Relaxed structures: C

Films of C with (110) faces were cut to different thicknesses. Hydrogen caps every broken bond. The in-plane lattice was held at the bulk's, and all atoms relaxed.

The (110) surface of C (Fd-3m), 3.8 Å film, hydrogen-capped, relaxed in r2SCAN (VASP):
10
Lattice="2.5196 0 0 0 3.5633 0 0 0 17.3445" pbc="T T F"
H 1.26 1.203 6.521
H 0 3.251 6.521
C 1.26 1.799 7.437
C 0 2.655 7.437
C 0 0.006 8.672
C 1.26 0.885 8.672
C 1.26 1.799 9.907
C 0 2.655 9.907
H 1.26 1.203 10.824
H 0 3.251 10.824

The (110) surface of C (Fd-3m), 8.8 Å film, hydrogen-capped, relaxed in r2SCAN (VASP):
18
Lattice="2.5196 0 0 0 3.5633 0 0 0 22.3756" pbc="T T F"
H 1.26 1.203 6.517
H 0 3.251 6.517
C 1.26 1.8 7.433
C 0 2.654 7.433
C 0 0.003 8.665
C 1.26 0.888 8.665
C 1.26 1.781 9.928
C 0 2.673 9.928
C 0 0 11.188
C 1.26 0.891 11.188
C 1.26 1.781 12.448
C 0 2.673 12.448
C 0 0.003 13.71
C 1.26 0.888 13.71
C 1.26 1.8 14.943
C 0 2.654 14.943
H 1.26 1.203 15.859
H 0 3.251 15.859

The (110) surface of C (Fd-3m), 8.8 Å film, hydrogen-capped, relaxed in PBEsol (GPAW):
18
Lattice="2.511 0 0 0 3.5511 0 0 0 22.3756" pbc="T T F"
H 1.256 1.185 6.516
H 0 3.254 6.516
C 1.256 1.794 7.439
C 0 2.645 7.439
C 0 0.003 8.67
C 1.256 0.885 8.67
C 1.256 1.775 9.93
C 0 2.664 9.93
C 0 0 11.188
C 1.256 0.888 11.188
C 1.256 1.775 12.445
C 0 2.664 12.445
C 0 0.003 13.705
C 1.256 0.885 13.705
C 1.256 1.794 14.936
C 0 2.645 14.936
H 1.256 1.185 15.859
H 0 3.254 15.859

The (110) surface of C (Fd-3m), 13.8 Å film, hydrogen-capped, relaxed in r2SCAN (VASP):
26
Lattice="2.5196 0 0 0 3.5633 0 0 0 27.4066" pbc="T T F"
H 1.26 1.203 6.512
H 0 3.251 6.512
C 1.26 1.8 7.428
C 0 2.654 7.428
C 0 0.003 8.66
C 1.26 0.888 8.66
C 1.26 1.781 9.923
C 0 2.673 9.923
C 0 0 11.183
C 1.26 0.891 11.183
C 1.26 1.782 12.443
C 0 2.672 12.443
C 0 0 13.703
C 1.26 0.891 13.703
C 1.26 1.782 14.963
C 0 2.672 14.963
C 0 0 16.224
C 1.26 0.891 16.224
C 1.26 1.781 17.484
C 0 2.673 17.484
C 0 0.003 18.746
C 1.26 0.888 18.746
C 1.26 1.8 19.979
C 0 2.654 19.979
H 1.26 1.203 20.895
H 0 3.251 20.895

The (110) surface of C (Fd-3m), 13.8 Å film, hydrogen-capped, relaxed in PBEsol (GPAW):
26
Lattice="2.511 0 0 0 3.5511 0 0 0 27.4066" pbc="T T F"
H 1.256 1.185 6.517
H 0 3.254 6.517
C 1.256 1.794 7.439
C 0 2.645 7.439
C 0 0.003 8.67
C 1.256 0.885 8.67
C 1.256 1.775 9.931
C 0 2.664 9.931
C 0 0 11.188
C 1.256 0.888 11.188
C 1.256 1.776 12.446
C 0 2.663 12.446
C 0 0 13.703
C 1.256 0.888 13.703
C 1.256 1.776 14.961
C 0 2.663 14.961
C 0 0 16.219
C 1.256 0.888 16.219
C 1.256 1.775 17.476
C 0 2.664 17.476
C 0 0.003 18.736
C 1.256 0.885 18.736
C 1.256 1.794 19.967
C 0 2.645 19.967
H 1.256 1.185 20.89
H 0 3.254 20.89

The (110) surface of C (Fd-3m), 18.9 Å film, hydrogen-capped, relaxed in r2SCAN (VASP):
34
Lattice="2.5196 0 0 0 3.5633 0 0 0 32.4377" pbc="T T F"
H 1.26 1.203 6.508
H 0 3.251 6.508
C 1.26 1.8 7.424
C 0 2.654 7.424
C 0 0.003 8.656
C 1.26 0.888 8.656
C 1.26 1.781 9.919
C 0 2.673 9.919
C 0 0 11.179
C 1.26 0.891 11.179
C 1.26 1.782 12.439
C 0 2.672 12.439
C 0 0 13.699
C 1.26 0.891 13.699
C 1.26 1.782 14.959
C 0 2.672 14.959
C 0 0 16.219
C 1.26 0.891 16.219
C 1.26 1.782 17.479
C 0 2.672 17.479
C 0 0 18.739
C 1.26 0.891 18.739
C 1.26 1.782 19.999
C 0 2.672 19.999
C 0 0 21.259
C 1.26 0.891 21.259
C 1.26 1.781 22.519
C 0 2.673 22.519
C 0 0.003 23.781
C 1.26 0.888 23.781
C 1.26 1.8 25.013
C 0 2.654 25.013
H 1.26 1.203 25.93
H 0 3.251 25.93

The (110) surface of C (Fd-3m), 18.9 Å film, hydrogen-capped, relaxed in PBEsol (GPAW):
34
Lattice="2.511 0 0 0 3.5511 0 0 0 32.4377" pbc="T T F"
H 1.256 1.185 6.517
H 0 3.254 6.517
C 1.256 1.794 7.44
C 0 2.645 7.44
C 0 0.003 8.671
C 1.256 0.885 8.671
C 1.256 1.775 9.931
C 0 2.664 9.931
C 0 0 11.189
C 1.256 0.888 11.189
C 1.256 1.776 12.446
C 0 2.663 12.446
C 0 0 13.704
C 1.256 0.888 13.704
C 1.256 1.775 14.961
C 0 2.663 14.961
C 0 0 16.219
C 1.256 0.888 16.219
C 1.256 1.775 17.476
C 0 2.663 17.476
C 0 0 18.734
C 1.256 0.888 18.734
C 1.256 1.776 19.992
C 0 2.663 19.992
C 0 0 21.249
C 1.256 0.888 21.249
C 1.256 1.775 22.506
C 0 2.664 22.506
C 0 0.003 23.767
C 1.256 0.885 23.767
C 1.256 1.794 24.998
C 0 2.645 24.998
H 1.256 1.185 25.921
H 0 3.254 25.921
